Pb2SSe2Te (C2/m)

Pb2SSe2Te was derived from Sn2SSe2Te (C2/m; itself made from SnS2 by substitution) by replacing Sn by Pb.

PBEsol: plane-wave DFT (our DFT code), gave the structure
r2SCAN: meta-GGA DFT (VASP), at the PBEsol geometry
mTASK: meta-GGA DFT (VASP), at the PBEsol geometry

Computing times, on virtual CPUs of a shared AMD EPYC server
Method | k-points | One run
PBEsol (our DFT code) | 5×5×5 | 79 s on 1 CPU
r2SCAN (VASP) | 5×5×5 | not given
mTASK (VASP) | 5×5×5 | not given
HISS (our DFT code) | 3×3×3 | 82 s on 2 CPUs
HSE06 (VASP) | 3×3×3 | not given
One run is the wall time to compute the 12-atom cell from scratch, at fixed geometry with those k-points, plus any analysis of its bands, orbitals and charges, which differs between methods.

A machine-learned potential finds that this structure, once disturbed, distorts and gains at least 197 meV per atom. The formation energy's elemental references include the S8 molecule. mTASK is a more strongly nonlocal form of the meta-GGA TASK, made for the gaps of low-dimensional materials. The density of states is a broadened average over interpolated bands, and can be 20% or more from the value at the Fermi level itself.

Monoclinic, C2/m (No. 12), with a = 12.440 Å, b = 7.990 Å, c = 8.125 Å, β = 123.8°
S 4i (0.2443, 0, 0.266)
Se 8j (0.4689, 0.259, 0.226)
Pb 4f (1/4, 1/4, 1/2), 2d (0, 1/2, 1/2), 2b (0, 1/2, 0)
Te 4i (0.1838, 0, 0.747)

Property | Method and value
Formation energy (eV/atom) | PBEsol gives −0.028
Volume per atom (Å³) | PBEsol gives 27.97
Bulk modulus (GPa) | PBEsol gives 30
Density of states within 0.4 eV of E_F (states/eV per atom) | PBEsol gives 0.57, r2SCAN gives 0.50, mTASK gives 0.42
Shear modulus (GPa) | PBEsol gives 10
Debye temperature from elasticity (K) | PBEsol gives 132
Highest phonon at Γ (cm⁻¹) | PBEsol gives 224

It has no band gap in PBEsol, and the states at the Fermi level are mainly Se p, S p and Te p. The machine-learned potential SevenNet-l3i5 has no result, as it relaxes the crystal to another structure.

At 0 K, PBEsol finds it unstable, with imaginary vibration at the zone centre (down to 63i cm⁻¹).